Relaxed structures: BaPtSnGe2

Superlattices of BaPtSnGe2 and BaPtInGe2 were built with (001) interfaces. Each has n planes of Sn and then n of In, and n was varied. Indices refer to the conventional cell of the ordered crystal (I4mm). Each stands free: its atoms and lattice relaxed, so the two kinds of layer share one in-plane lattice. The two pure crystals are given unstrained, in the same structure.

BaPtSnGe2 (I4mm), relaxed in PBEsol (our DFT code):
{"group": "I4mm", "cell": {"a": 4.684, "c": 10.433}, "sites": [["Ba", "2a", 0, 0, 0.9991], ["Ge", "4b", 0, 0.5, 0.2453], ["Pt", "2a", 0, 0, 0.6543], ["Sn", "2a", 0, 0, 0.398]]}

BaPtSnGe2 (I4mm), relaxed in LDA (VASP):
{"group": "I4mm", "cell": {"a": 4.651, "c": 10.346}, "sites": [["Ba", "2a", 0, 0, 0.9991], ["Ge", "4b", 0, 0.5, 0.2455], ["Pt", "2a", 0, 0, 0.6542], ["Sn", "2a", 0, 0, 0.3977]]}

BaPtSnGe2 (I4mm), relaxed in HSE06 (our DFT code):
{"group": "I4mm", "cell": {"a": 4.702, "c": 10.543}, "sites": [["Ba", "2a", 0, 0, 0.9988], ["Ge", "4b", 0, 0.5, 0.2452], ["Pt", "2a", 0, 0, 0.6545], ["Sn", "2a", 0, 0, 0.3983]]}

BaPtSnGe2 (I4mm), relaxed in HISS (our DFT code):
{"group": "I4mm", "cell": {"a": 4.683, "c": 10.509}, "sites": [["Ba", "2a", 0, 0, 0.9986], ["Ge", "4b", 0, 0.5, 0.2453], ["Pt", "2a", 0, 0, 0.6546], ["Sn", "2a", 0, 0, 0.398]]}

Ba2Pt2InSnGe4 (P4mm), 1 + 1 superlattice, relaxed in PBEsol (our DFT code):
{"group": "P4mm", "cell": {"a": 4.664, "c": 10.521}, "sites": [["Ba", "1a", 0, 0, 0.0009], ["Ba", "1b", 0.5, 0.5, 0.4995], ["Ge", "2c", 0, 0.5, 0.2552], ["Ge", "2c", 0, 0.5, 0.7544], ["In", "1a", 0, 0, 0.5999], ["Pt", "1a", 0, 0, 0.3446], ["Pt", "1b", 0.5, 0.5, 0.8489], ["Sn", "1b", 0.5, 0.5, 0.1032]]}

Ba2Pt2InSnGe4 (P4mm), 1 + 1 superlattice, relaxed in LDA (VASP):
{"group": "P4mm", "cell": {"a": 4.63, "c": 10.427}, "sites": [["Ba", "1a", 0, 0, 0.0009], ["Ba", "1b", 0.5, 0.5, 0.4999], ["Ge", "2c", 0, 0.5, 0.2552], ["Ge", "2c", 0, 0.5, 0.7539], ["In", "1a", 0, 0, 0.6003], ["Pt", "1a", 0, 0, 0.3449], ["Pt", "1b", 0.5, 0.5, 0.8488], ["Sn", "1b", 0.5, 0.5, 0.1033]]}

Ba2Pt2InSnGe4 (P4mm), 1 + 1 superlattice, relaxed in HSE06 (our DFT code):
{"group": "P4mm", "cell": {"a": 4.687, "c": 10.631}, "sites": [["Ba", "1a", 0, 0, 0.0011], ["Ba", "1b", 0.5, 0.5, 0.4998], ["Ge", "2c", 0, 0.5, 0.2553], ["Ge", "2c", 0, 0.5, 0.7551], ["In", "1a", 0, 0, 0.5992], ["Pt", "1a", 0, 0, 0.3437], ["Pt", "1b", 0.5, 0.5, 0.8487], ["Sn", "1b", 0.5, 0.5, 0.103]]}

Ba2Pt2InSnGe4 (P4mm), 1 + 1 superlattice, relaxed in HISS (our DFT code):
{"group": "P4mm", "cell": {"a": 4.669, "c": 10.592}, "sites": [["Ba", "1a", 0, 0, 0.0009], ["Ba", "1b", 0.5, 0.5, 0.5004], ["Ge", "2c", 0, 0.5, 0.2554], ["Ge", "2c", 0, 0.5, 0.755], ["In", "1a", 0, 0, 0.5995], ["Pt", "1a", 0, 0, 0.3432], ["Pt", "1b", 0.5, 0.5, 0.8484], ["Sn", "1b", 0.5, 0.5, 0.103]]}

Ba2Pt2InSnGe4 (P4mm), 2 + 2 superlattice, relaxed in r2SCAN (our DFT code):
{"group": "P4mm", "cell": {"a": 4.721, "c": 21.097}, "sites": [["Ba", "1a", 0, 0, 0.001], ["Ba", "1a", 0, 0, 0.4977], ["Ba", "1b", 0.5, 0.5, 0.2493], ["Ba", "1b", 0.5, 0.5, 0.7503], ["Ge", "2c", 0, 0.5, 0.1277], ["Ge", "2c", 0, 0.5, 0.377], ["Ge", "2c", 0, 0.5, 0.6275], ["Ge", "2c", 0, 0.5, 0.8776], ["In", "1a", 0, 0, 0.8014], ["In", "1b", 0.5, 0.5, 0.5503], ["Pt", "1a", 0, 0, 0.1731], ["Pt", "1a", 0, 0, 0.6727], ["Pt", "1b", 0.5, 0.5, 0.4216], ["Pt", "1b", 0.5, 0.5, 0.9243], ["Sn", "1a", 0, 0, 0.3019], ["Sn", "1b", 0.5, 0.5, 0.0529]]}

Ba2Pt2InSnGe4 (P4mm), 2 + 2 superlattice, relaxed in PBEsol (our DFT code):
{"group": "P4mm", "cell": {"a": 4.675, "c": 20.953}, "sites": [["Ba", "1a", 0, 0, 0.0012], ["Ba", "1a", 0, 0, 0.498], ["Ba", "1b", 0.5, 0.5, 0.2496], ["Ba", "1b", 0.5, 0.5, 0.7504], ["Ge", "2c", 0, 0.5, 0.1276], ["Ge", "2c", 0, 0.5, 0.377], ["Ge", "2c", 0, 0.5, 0.6274], ["Ge", "2c", 0, 0.5, 0.8777], ["In", "1a", 0, 0, 0.801], ["In", "1b", 0.5, 0.5, 0.55], ["Pt", "1a", 0, 0, 0.1735], ["Pt", "1a", 0, 0, 0.6731], ["Pt", "1b", 0.5, 0.5, 0.4219], ["Pt", "1b", 0.5, 0.5, 0.9247], ["Sn", "1a", 0, 0, 0.3012], ["Sn", "1b", 0.5, 0.5, 0.0522]]}

Ba2Pt2InSnGe4 (P4mm), 2 + 2 superlattice, relaxed in HSE06 (our DFT code):
{"group": "P4mm", "cell": {"a": 4.699, "c": 21.171}, "sites": [["Ba", "1a", 0, 0, 0.0019], ["Ba", "1a", 0, 0, 0.4975], ["Ba", "1b", 0.5, 0.5, 0.2496], ["Ba", "1b", 0.5, 0.5, 0.7509], ["Ge", "2c", 0, 0.5, 0.1277], ["Ge", "2c", 0, 0.5, 0.3768], ["Ge", "2c", 0, 0.5, 0.6279], ["Ge", "2c", 0, 0.5, 0.8781], ["In", "1a", 0, 0, 0.8007], ["In", "1b", 0.5, 0.5, 0.5494], ["Pt", "1a", 0, 0, 0.1733], ["Pt", "1a", 0, 0, 0.6726], ["Pt", "1b", 0.5, 0.5, 0.4214], ["Pt", "1b", 0.5, 0.5, 0.9246], ["Sn", "1a", 0, 0, 0.3011], ["Sn", "1b", 0.5, 0.5, 0.0523]]}

Ba2Pt2InSnGe4 (P4mm), 2 + 2 superlattice, relaxed in HISS (our DFT code):
{"group": "P4mm", "cell": {"a": 4.68, "c": 21.108}, "sites": [["Ba", "1a", 0, 0, 0.002], ["Ba", "1a", 0, 0, 0.4976], ["Ba", "1b", 0.5, 0.5, 0.2496], ["Ba", "1b", 0.5, 0.5, 0.7512], ["Ge", "2c", 0, 0.5, 0.1276], ["Ge", "2c", 0, 0.5, 0.3767], ["Ge", "2c", 0, 0.5, 0.6279], ["Ge", "2c", 0, 0.5, 0.878], ["In", "1a", 0, 0, 0.8008], ["In", "1b", 0.5, 0.5, 0.5495], ["Pt", "1a", 0, 0, 0.1733], ["Pt", "1a", 0, 0, 0.6724], ["Pt", "1b", 0.5, 0.5, 0.4212], ["Pt", "1b", 0.5, 0.5, 0.9245], ["Sn", "1a", 0, 0, 0.3013], ["Sn", "1b", 0.5, 0.5, 0.0525]]}

BaPtInGe2 (I4mm), relaxed in PBEsol (our DFT code):
{"group": "I4mm", "cell": {"a": 4.644, "c": 10.606}, "sites": [["Ba", "2a", 0, 0, 0.0008], ["Ge", "4b", 0, 0.5, 0.2451], ["In", "2a", 0, 0, 0.3988], ["Pt", "2a", 0, 0, 0.6521]]}

BaPtInGe2 (I4mm), relaxed in LDA (VASP):
{"group": "I4mm", "cell": {"a": 4.608, "c": 10.509}, "sites": [["Ba", "2a", 0, 0, 0.0006], ["Ge", "4b", 0, 0.5, 0.2455], ["In", "2a", 0, 0, 0.3983], ["Pt", "2a", 0, 0, 0.6519]]}

BaPtInGe2 (I4mm), relaxed in HSE06 (our DFT code):
{"group": "I4mm", "cell": {"a": 4.674, "c": 10.716}, "sites": [["Ba", "2a", 0, 0, 0.0005], ["Ge", "4b", 0, 0.5, 0.2443], ["In", "2a", 0, 0, 0.3995], ["Pt", "2a", 0, 0, 0.6532]]}

BaPtInGe2 (I4mm), relaxed in HISS (our DFT code):
{"group": "I4mm", "cell": {"a": 4.658, "c": 10.672}, "sites": [["Ba", "2a", 0, 0, 0.0002], ["Ge", "4b", 0, 0.5, 0.2443], ["In", "2a", 0, 0, 0.3993], ["Pt", "2a", 0, 0, 0.6538]]}
